Crystal record: Na2Zn2PAs (P-6m2)

This crystal was derived from K2Zn2PAs (P-6m2) by replacing K by Na.

Structure relaxed by r2SCAN in the program VASP. Also run on that structure: the hybrid HSE06 (VASP).

Computing times, on virtual CPUs of a shared Intel Xeon server
Method | k-points | One run
r2SCAN (VASP) | 7×7×3 | 1.7 min on 1 CPU
MS2 (VASP) | 7×7×3 | 1.9 min on 1 CPU
HSE06 (VASP) | 4×4×2 | 2.6 min on 2 CPUs
M06-SX (VASP) | 4×4×2 | 2.6 min on 2 CPUs
One run is the wall time to compute the 6-atom cell from scratch, at fixed geometry with those k-points, plus any analysis of its bands, orbitals and charges, which differs between methods.

The formation energy's elemental references include orthorhombic P. For the thermal conductivity, force constants were fitted to randomly displaced supercells, with k-meshes of their own, for the phonons' Boltzmann equation with three-phonon, four-phonon and isotope scattering. The crystal is perfect, ordered and at its 0 K volume, and conduction and scattering by electrons are left out. With r2SCAN or PBEsol, half of about 90 measured crystals came within a fifth and nine in ten within a factor of 2, not counting the softest and most anharmonic, for which no value is given. Heat that tunnels between modes is added, by Wigner's formula. Where no program gave Born charges under r2SCAN, PBEsol's were used, which in eleven tests changed a value by up to 4%. A random alloy can conduct several times less than an ordered one, and tens of times less if its masses differ widely.

The crystal is hexagonal (P-6m2). Its primitive cell in POSCAR format:
Na2Zn2PAs
1.0
4.0818 0 0
-2.0409 3.5349 0
0 0 8.5892
P Na Zn As
1 2 2 1
Direct
0.6667 0.3333 0
0 0 0.2445
0 0 0.7555
0.3333 0.6667 0
0.6667 0.3333 0.5
0.3333 0.6667 0.5

Method | Band gap (eV) | Formation energy (eV/atom) | Volume per atom (Å³) | Mean lattice thermal conductivity at 300 K (W/(m K))
r2SCAN | 1.21 | −0.540 | 20.66 | 2.56
HSE06 | 1.54 | n/a | n/a | n/a

In r2SCAN the gap is direct; the valence edge is mainly As p and Zn p; the conduction edge is mainly P s, Zn s and As s. WC in the program GPAW disagrees on the band gap, giving 0.64 eV. vdW-DF3-opt1 typically makes a semiconductor's gap 1.2 eV too narrow. VdW-DF3-opt1 in the program Quantum ESPRESSO disagrees on the band gap, giving 0.65 eV.

At 0 K, PBEsol in the program VASP finds no imaginary vibration at the zone centre, though the machine-learned potential PET-OMat-S finds it unstable, with imaginary vibration in a supercell of 24 atoms (down to 42i cm⁻¹).